Relaxed structures: MgS

Biaxial strain was applied to MgS in the (0001) plane. Positive strain is tensile. The atoms and the rest of the lattice relaxed, so that the only stress is the imposed one.

MgS (P63mc), -3% biaxial strain in the (0001) plane, relaxed in PBEsol (VASP):
{"group": "P6_3mc", "cell": {"a": 3.881, "c": 26.684}, "sites": [["Mg", "2a", 0, 0, 0.0012], ["Mg", "2b", "1/3", "2/3", 0.1263], ["Mg", "2b", "1/3", "2/3", 0.3761], ["Mg", "2b", "1/3", "2/3", 0.7514], ["S", "2a", 0, 0, 0.0925], ["S", "2b", "1/3", "2/3", 0.2176], ["S", "2b", "1/3", "2/3", 0.4674], ["S", "2b", "1/3", "2/3", 0.8426]]}

MgS (P63mc), -1.5% biaxial strain in the (0001) plane, relaxed in PBEsol (VASP):
{"group": "P6_3mc", "cell": {"a": 3.941, "c": 26.351}, "sites": [["Mg", "2a", 0, 0, 0.0005], ["Mg", "2b", "1/3", "2/3", 0.1256], ["Mg", "2b", "1/3", "2/3", 0.3753], ["Mg", "2b", "1/3", "2/3", 0.7508], ["S", "2a", 0, 0, 0.0932], ["S", "2b", "1/3", "2/3", 0.2184], ["S", "2b", "1/3", "2/3", 0.4681], ["S", "2b", "1/3", "2/3", 0.8433]]}

MgS (P63mc), +1.5% biaxial strain in the (0001) plane, relaxed in PBEsol (VASP):
{"group": "P6_3mc", "cell": {"a": 4.061, "c": 25.664}, "sites": [["Mg", "2a", 0, 0, 0.499], ["Mg", "2b", "1/3", "2/3", 0.1243], ["Mg", "2b", "1/3", "2/3", 0.3737], ["Mg", "2b", "1/3", "2/3", 0.7496], ["S", "2a", 0, 0, 0.0946], ["S", "2b", "1/3", "2/3", 0.2199], ["S", "2b", "1/3", "2/3", 0.4693], ["S", "2b", "1/3", "2/3", 0.8448]]}

MgS (P63mc), +3% biaxial strain in the (0001) plane, relaxed in PBEsol (VASP):
{"group": "P6_3mc", "cell": {"a": 4.121, "c": 25.312}, "sites": [["Mg", "2a", 0, 0, 0.4982], ["Mg", "2b", "1/3", "2/3", 0.1236], ["Mg", "2b", "1/3", "2/3", 0.3728], ["Mg", "2b", "1/3", "2/3", 0.749], ["S", "2a", 0, 0, 0.0953], ["S", "2b", "1/3", "2/3", 0.2207], ["S", "2b", "1/3", "2/3", 0.4699], ["S", "2b", "1/3", "2/3", 0.8456]]}

MgS (P63mc), +3% biaxial strain in the (0001) plane, other dimensions held, relaxed in PBEsol (VASP):
{"group": "P6_3mc", "cell": {"a": 4.121, "c": 26.011}, "sites": [["Mg", "2a", 0, 0, 0.4991], ["Mg", "2b", "1/3", "2/3", 0.1243], ["Mg", "2b", "1/3", "2/3", 0.3737], ["Mg", "2b", "1/3", "2/3", 0.7496], ["S", "2a", 0, 0, 0.0946], ["S", "2b", "1/3", "2/3", 0.2199], ["S", "2b", "1/3", "2/3", 0.4693], ["S", "2b", "1/3", "2/3", 0.8447]]}
